Relaxed structures: LiAlSe2

In LiAlSe2, a fraction x of the Se atoms was replaced by Te. Every composition used one cell of 8 atoms with 4 of these sites, and the atoms and the lattice relaxed.

LiAlSe2 (I-42d), relaxed in AM05 (VASP):
{"group": "I-42d", "cell": {"a": 5.899, "c": 10.733}, "sites": [["Al", "4b", 0, 0, 0.5], ["Li", "4a", 0, 0, 0], ["Se", "8d", 0.2265, 0.75, 0.625]]}

LiAlSe2 (I-42d), relaxed in SCAN (GPAW):
{"group": "I-42d", "cell": {"a": 5.868, "c": 10.744}, "sites": [["Al", "4b", 0, 0, 0.5], ["Li", "4a", 0, 0, 0], ["Se", "8d", 0.2266, 0.75, 0.625]]}

LiAlSe2 (I-42d), relaxed in r2SCAN0 (our DFT code):
{"group": "I-42d", "cell": {"a": 5.849, "c": 10.725}, "sites": [["Al", "4b", 0, 0, 0.5], ["Li", "4a", 0, 0, 0], ["Se", "8d", 0.2261, 0.75, 0.625]]}

LiAlSe2 (I-42d), relaxed in LDA (SIESTA):
{"group": "I-42d", "cell": {"a": 5.767, "c": 10.72}, "sites": [["Al", "4b", 0, 0, 0.5], ["Li", "4a", 0, 0, 0], ["Se", "8d", 0.2346, 0.75, 0.625]]}

Li2Al2TeSe3 (C2), relaxed in HSE06 (our DFT code):
{"group": "C2", "cell": {"a": 12.424, "b": 5.941, "c": 6.058, "beta": 117.63}, "sites": [["Al", "4c", 0.1284, 0.6135, 0.8878], ["Li", "4c", 0.1357, 0.1425, 0.3693], ["Se", "2a", 0, 0.3905, 0], ["Se", "4c", 0.2495, 0.8681, 0.2201], ["Te", "2b", 0, 0.8612, 0.5]]}

Li2Al2TeSe3 (C2), relaxed in SCAN (GPAW):
{"group": "C2", "cell": {"a": 12.4, "b": 5.946, "c": 6.062, "beta": 117.75}, "sites": [["Al", "4c", 0.1283, 0.6132, 0.8878], ["Li", "4c", 0.1363, 0.1427, 0.3697], ["Se", "2a", 0, 0.3906, 0], ["Se", "4c", 0.2494, 0.8681, 0.2193], ["Te", "2b", 0, 0.8612, 0.5]]}

Li2Al2Te3Se (C2), relaxed in HSE06 (our DFT code):
{"group": "C2", "cell": {"a": 12.977, "b": 6.295, "c": 6.198, "beta": 117.21}, "sites": [["Al", "4c", 0.1214, 0.3865, 0.3818], ["Li", "4c", 0.1152, 0.8583, 0.8488], ["Se", "2b", 0, 0.5976, 0.5], ["Te", "2a", 0, 0.1511, 0], ["Te", "4c", 0.2497, 0.1309, 0.7368]]}

Li2Al2Te3Se (C2), relaxed in SCAN (GPAW):
{"group": "C2", "cell": {"a": 12.96, "b": 6.306, "c": 6.212, "beta": 117.41}, "sites": [["Al", "4c", 0.1213, 0.3869, 0.3823], ["Li", "4c", 0.1148, 0.8582, 0.8487], ["Se", "2b", 0, 0.5973, 0.5], ["Te", "2a", 0, 0.1519, 0], ["Te", "4c", 0.2496, 0.1303, 0.7364]]}

LiAlTe2 (I-42d), relaxed in AM05 (VASP):
{"group": "I-42d", "cell": {"a": 6.395, "c": 11.794}, "sites": [["Al", "4b", 0, 0, 0.5], ["Li", "4a", 0, 0, 0], ["Te", "8d", 0.231, 0.75, 0.625]]}

LiAlTe2 (I-42d), relaxed in SCAN (GPAW):
{"group": "I-42d", "cell": {"a": 6.384, "c": 11.784}, "sites": [["Al", "4b", 0, 0, 0.5], ["Li", "4a", 0, 0, 0], ["Te", "8d", 0.2306, 0.75, 0.625]]}

LiAlTe2 (I-42d), relaxed in r2SCAN0 (our DFT code):
{"group": "I-42d", "cell": {"a": 6.36, "c": 11.768}, "sites": [["Al", "4b", 0, 0, 0.5], ["Li", "4a", 0, 0, 0], ["Te", "8d", 0.23, 0.75, 0.625]]}
